Mn4Co8Pb3Sb (Pm-3m)

This crystal was built from MnCo2Sn (Fm-3m) by replacing Sn by Pb, then replacing 25% of the Pb by Sb in an ordered pattern.

r2SCAN: meta-GGA DFT (VASP), gave the structure
PBEsol: plane-wave DFT (VASP), relaxed for itself
SevenNet-0: machine-learned potential, relaxed for itself

Computing times, on virtual CPUs of a shared Intel Xeon server
Method | k-points | One run
r2SCAN (VASP) | 6×6×6 | not given
r2SCAN (GPAW) | 6×6×6 | 7.3 min on 8 CPUs
PBEsol (VASP) | 6×6×6 | not given
SevenNet-0 | n/a | under 1 s on 1 CPU
PBEsol+DMFT (w2dynamics) | 6×6×6 | not given
One run is the wall time to compute the 16-atom cell from scratch, at fixed geometry with those k-points, plus any analysis of its bands, orbitals and charges, which differs between methods. DMFT's k-points and times are for primitive cells, which can have fewer atoms, and one run covers its bands and all the iterations of its loop.

The formation energy's elemental references include antiferromagnetic fcc Mn. The density of states is a broadened average over interpolated bands, and can be 20% or more from the value at the Fermi level itself. The spins were started parallel, and another order may lie lower.

The crystal is cubic, Pm-3m (No. 221), with a = 6.047 Å. Its sites are Mn 1a (0, 0, 0), 3c (0, 1/2, 1/2); Co 8g (0.256, 0.256, 0.256); Sb 1b (1/2, 1/2, 1/2); Pb 3d (0, 0, 1/2).

At 0 K, SevenNet-0 finds no imaginary vibration at the zone centre. In r2SCAN it is unstable against its elements.

Property | r2SCAN | PBEsol | SevenNet-0
Formation energy (eV/atom) | 0.069 | 0.146 | 0.155
Spin moment per atom (μB) | 1.37 | 1.32 | n/a
Volume per atom (Å³) | 13.82 | 13.41 | 14.00
Bulk modulus (GPa) | n/a | n/a | 171
Density of states within 0.4 eV of E_F (states/eV per atom) | 0.56 | 0.46 | n/a

It has no band gap in r2SCAN, and the states at the Fermi level are mainly Co d. Dynamical mean-field theory (PBEsol+DMFT in w2dynamics; U = 7.3 eV and J = 0.88 eV on Co d; U = 6 eV and J = 0.76 eV on Mn d; a static U of 2 eV on Sb p) describes the paramagnet at 600 K. Such results depend on U and J, and some true Mott insulators stay metals. The paramagnet is a metal whose carriers scatter off the localised d electrons of Mn, so no mass enhancement is given. It has unscreened d moments of up to 3.7 μB.